Relaxed structures: TiS2

In TiS2, one Ti atom in 9 was replaced by Mo, W or Pb. All runs used one cell of 27 atoms, in which the atoms and the lattice relaxed.

Mo substituting for Ti in TiS2 (P-3m1), 1 in 9, spin-polarized, relaxed in r2SCAN+rVV10 (our DFT code):
{"group": "R-3m", "cell": {"a": 10.187, "c": 17.276}, "sites": [["Mo", "3a", 0, 0, 0], ["S", "18h", 0.1101, 0.5551, 0.2514], ["S", "18h", 0.1103, 0.5551, 0.5833], ["S", "18h", 0.1111, 0.2222, 0.252], ["Ti", "6c", 0, 0, 0.3332], ["Ti", "18f", 0, 0.3317, 0]]}

Mo substituting for Ti in TiS2 (P-3m1), 1 in 9, spin-polarized, relaxed in rVV10 (our DFT code):
{"group": "R-3m", "cell": {"a": 10.258, "c": 17.244}, "sites": [["Mo", "3a", 0, 0, 0], ["S", "18h", 0.1099, 0.555, 0.2501], ["S", "18h", 0.111, 0.2221, 0.2506], ["S", "18h", 0.1111, 0.2222, 0.9152], ["Ti", "6c", 0, 0, 0.3337], ["Ti", "18f", 0, 0.3321, 0]]}

Mo substituting for Ti in TiS2 (P-3m1), 1 in 9, spin-polarized, relaxed in vdW-DF2 (VASP):
{"group": "R-3m", "cell": {"a": 10.52, "c": 17.872}, "sites": [["Mo", "3a", 0, 0, 0], ["S", "18h", 0.11, 0.555, 0.2536], ["S", "18h", 0.1102, 0.5551, 0.5855], ["S", "18h", 0.111, 0.222, 0.2542], ["Ti", "6c", 0, 0, 0.3335], ["Ti", "18f", 0, 0.3323, 0]]}

W substituting for Ti in TiS2 (P-3m1), 1 in 9, relaxed in r2SCAN+rVV10 (our DFT code):
{"group": "R-3m", "cell": {"a": 10.144, "c": 17.306}, "sites": [["S", "18h", 0.1097, 0.5549, 0.251], ["S", "18h", 0.1099, 0.2198, 0.9167], ["S", "18h", 0.1109, 0.2219, 0.2515], ["Ti", "6c", 0, 0, 0.3345], ["Ti", "18f", 0, 0.3337, 0], ["W", "3a", 0, 0, 0]]}

W substituting for Ti in TiS2 (P-3m1), 1 in 9, relaxed in rVV10 (our DFT code):
{"group": "R-3m", "cell": {"a": 10.245, "c": 17.278}, "sites": [["S", "18h", 0.1097, 0.5549, 0.2499], ["S", "18h", 0.1101, 0.2203, 0.9155], ["S", "18h", 0.1109, 0.2218, 0.2504], ["Ti", "6c", 0, 0, 0.335], ["Ti", "18f", 0, 0.3341, 0], ["W", "3a", 0, 0, 0]]}

W substituting for Ti in TiS2 (P-3m1), 1 in 9, relaxed in vdW-DF2 (VASP):
{"group": "R-3m", "cell": {"a": 10.486, "c": 17.919}, "sites": [["S", "18h", 0.1098, 0.5549, 0.2532], ["S", "18h", 0.11, 0.2201, 0.919], ["S", "18h", 0.1108, 0.2217, 0.2539], ["Ti", "6c", 0, 0, 0.3355], ["Ti", "18f", 0, 0.3347, 0], ["W", "3a", 0, 0, 0]]}

Pb substituting for Ti in TiS2 (P-3m1), 1 in 9, relaxed in r2SCAN+rVV10 (our DFT code):
{"group": "R-3m", "cell": {"a": 10.403, "c": 17.295}, "sites": [["Pb", "3a", 0, 0, 0], ["S", "18h", 0.0899, 0.5449, 0.5829], ["S", "18h", 0.1093, 0.2186, 0.2535], ["S", "18h", 0.1103, 0.5552, 0.2516], ["Ti", "6c", 0, 0, 0.3393], ["Ti", "18f", 0, 0.3395, 0]]}

Pb substituting for Ti in TiS2 (P-3m1), 1 in 9, relaxed in rVV10 (our DFT code):
{"group": "R-3m", "cell": {"a": 10.54, "c": 17.06}, "sites": [["Pb", "3a", 0, 0, 0], ["S", "18h", 0.0859, 0.543, 0.5811], ["S", "18h", 0.1092, 0.2184, 0.2515], ["S", "18h", 0.1109, 0.5554, 0.2498], ["Ti", "6c", 0, 0, 0.3394], ["Ti", "18f", 0, 0.3404, 0]]}

Pb substituting for Ti in TiS2 (P-3m1), 1 in 9, relaxed in vdW-DF2 (VASP):
{"group": "R-3m", "cell": {"a": 10.759, "c": 17.851}, "sites": [["Pb", "3a", 0, 0, 0], ["S", "18h", 0.0852, 0.5426, 0.5849], ["S", "18h", 0.109, 0.2181, 0.2559], ["S", "18h", 0.1106, 0.5553, 0.2528], ["Ti", "6c", 0, 0, 0.3431], ["Ti", "18f", 0, 0.3408, 0]]}
